Computed properties of InAl4N2As3 (I-4m2)

InAl4N2As3 was built from GaAl4N2P3 (I-4m2; itself made from AlP by substitution) by replacing P by As, then replacing Ga by In.

Our DFT code relaxed the cell in r2SCAN, with our DFT code's soft PAW datasets, plane waves to 500 eV, Gaussian smearing of 0.1 eV. A copy was also relaxed with the hybrid HSE06 (our DFT code) and PBEsol (our DFT code).

Computing times, on virtual CPUs of a shared AMD EPYC server
Method | k-points | One run
r2SCAN (our DFT code) | 9×9×9 | 1.7 min on 1 CPU
r2SCAN (VASP) | 9×9×9 | not given
PBEsol (our DFT code) | 9×9×9 | 69 s on 1 CPU
LAK (VASP) | 9×9×9 | not given
TASK (VASP) | 9×9×9 | not given
M06-SX (VASP) | 5×5×5 | not given
HSE06 (our DFT code) | 9×9×9 | 70 s on 16 CPUs
One run is the wall time to compute the 10-atom cell from scratch, at fixed geometry with those k-points, plus any analysis of its bands, orbitals and charges, which differs between methods.

HSE06 tends to make a metal's bands too wide and its moments too large, so a GGA is often nearer to measurement. The density of states is a broadened average over interpolated bands, and can be 20% or more from the value at the Fermi level itself.

The crystal is tetragonal (I-4m2). Its primitive cell in JSON:
{"lattice_angstrom": [[0.0, -3.709, 0.0], [-3.709, 0.0, 0.0], [1.8545, -1.8545, -12.8571]], "species": ["N", "N", "Al", "Al", "Al", "Al", "As", "As", "As", "In"], "fractional": [[0.6586, 0.8414, 0.6828], [0.8414, 0.6586, 0.3172], [0.8739, 0.1261, 0.2521], [0.1261, 0.8739, 0.7479], [0.6917, 0.3083, 0.6166], [0.3083, 0.6917, 0.3834], [0.4322, 0.0678, 0.1355], [0.0678, 0.4322, 0.8645], [0.25, 0.25, 0.5], [0.5, 0.5, 0.0]]}

Property | r2SCAN | HSE06 | PBEsol
Formation energy (eV/atom) | −0.552 | −0.489 | −0.423
Volume per atom (Å³) | 17.69 | 17.62 | 17.58
Density of states at E_F (states/eV per atom) | 0.10 | 0.07 | 0.13
Highest phonon at Γ (cm⁻¹) | 552 | 555 | 518

It has no band gap in r2SCAN, and the states at the Fermi level are mainly As p. It has none in HSE06 either.

At 0 K, r2SCAN finds no imaginary vibration at the zone centre.